Co2ZrSn2 (I4/mmm)

Co2ZrSn2 was derived from Co2ZrSi2 (I4/mmm) by replacing Si by Sn.

How was it computed?
We optimised the atoms and lattice with plane-wave PBEsol, keeping the symmetry. We then ran r2SCAN on the result. For comparison we relaxed it with the machine-learned potential MACE-MPA-0.

Computing times, on virtual CPUs of a shared Intel Xeon (Granite Rapids) server
Method | k-points | One run
PBEsol | 13×13×13 | 2.5 min on 1 CPU
r2SCAN | 13×13×13 | 3.2 min on 2 CPUs
MACE-MPA-0 | n/a | under 1 s on 1 CPU
One run is the wall time to compute the 5-atom cell from scratch, at fixed geometry with those k-points, plus any analysis of its bands, orbitals and charges, which differs between methods.

A machine-learned potential finds that this structure, once disturbed, distorts and gains at least 109 meV per atom. The density of states is a broadened average over interpolated bands, and can be 20% or more from the value at the Fermi level itself. The properties listed below are for a state with no moment on Co.

What does the calculation predict?
Formation energy (eV/atom): PBEsol gives −0.065, MACE-MPA-0 gives −0.029
Volume per atom (Å³): PBEsol gives 17.46, MACE-MPA-0 gives 18.24
Density of states at E_F (states/eV per atom): PBEsol gives 0.74, r2SCAN gives 0.63

It has no band gap in PBEsol, and the states at the Fermi level are mainly Co d and Zr d.

What is known of its stability?
At 0 K, MACE-MPA-0 finds it unstable, with imaginary vibration at the zone centre (down to 34i cm⁻¹).

Where are the atoms?
The crystal is tetragonal (I4/mmm). Its primitive cell in POSCAR format:
Co2ZrSn2
1.0
-1.9856 1.9856 5.5344
1.9856 -1.9856 5.5344
1.9856 1.9856 -5.5344
Sn Co Zr
2 2 1
Direct
0.3775 0.3775 0
0.6225 0.6225 0
0.75 0.25 0.5
0.25 0.75 0.5
0 0 0